Computed properties of HfTiSiGeO8 (I-4m2)

HfTiSiGeO8 was modelled from HfZrSi2O8 (I-4m2; itself made from HfSiO4 by substitution) by replacing 50% of the Si by Ge in an ordered pattern, then replacing Zr by Ti.

Method
LDA: plane-wave DFT (VASP), gave the structure
MACE-MPA-0: machine-learned potential, relaxed for itself
r2SCAN: meta-GGA DFT (VASP), at the LDA geometry

Computing times, on virtual CPUs of a shared server
Method | k-points | One run
LDA (VASP) | 8×8×8 | 4.9 min on 1 CPU
r2SCAN (VASP) | 8×8×8 | 5.3 min on 4 CPUs
MACE-MPA-0 | n/a | under 1 s on 1 CPU
One run is the wall time to compute the 12-atom cell from scratch, at fixed geometry with those k-points, plus any analysis of its bands, orbitals and charges, which differs between methods.

Structure
The crystal is tetragonal (I-4m2). Its primitive cell in extended XYZ format, in Å:
12
Lattice="-3.2064 3.2064 3.0266 3.2064 -3.2064 3.0266 3.2064 3.2064 -3.0266" pbc="T T T"
O 3.206 2.024 -1.109
O 4.471 0 0.323
O 1.941 0 0.323
O 0 1.182 1.917
O 2.024 3.206 1.109
O 3.206 1.265 2.704
O 3.206 -1.265 2.704
O 1.182 0 4.136
Ge 3.206 0 1.513
Si 0 0 3.027
Ti 0 0 0
Hf 0 3.206 1.513

Hf has 8 O at 2.06 to 2.23 Å; Ti has 8 O at 1.97 to 2.25 Å; Si has 4 O at 1.62 Å.

Stability
At 0 K, MACE-MPA-0 finds no imaginary vibration at the zone centre.

Properties
Band gap (eV): LDA gives 2.91, r2SCAN gives 3.38
Formation energy (eV/atom): LDA gives −3.110, MACE-MPA-0 gives −2.832
Volume per atom (Å³): LDA gives 10.37, MACE-MPA-0 gives 10.91
Bulk modulus (GPa): MACE-MPA-0 gives 207
Harmonic-mean hole mass (m_e): LDA gives 2.16

In LDA the gap is indirect; the valence edge is mainly O p; the conduction edge is mainly Ti d.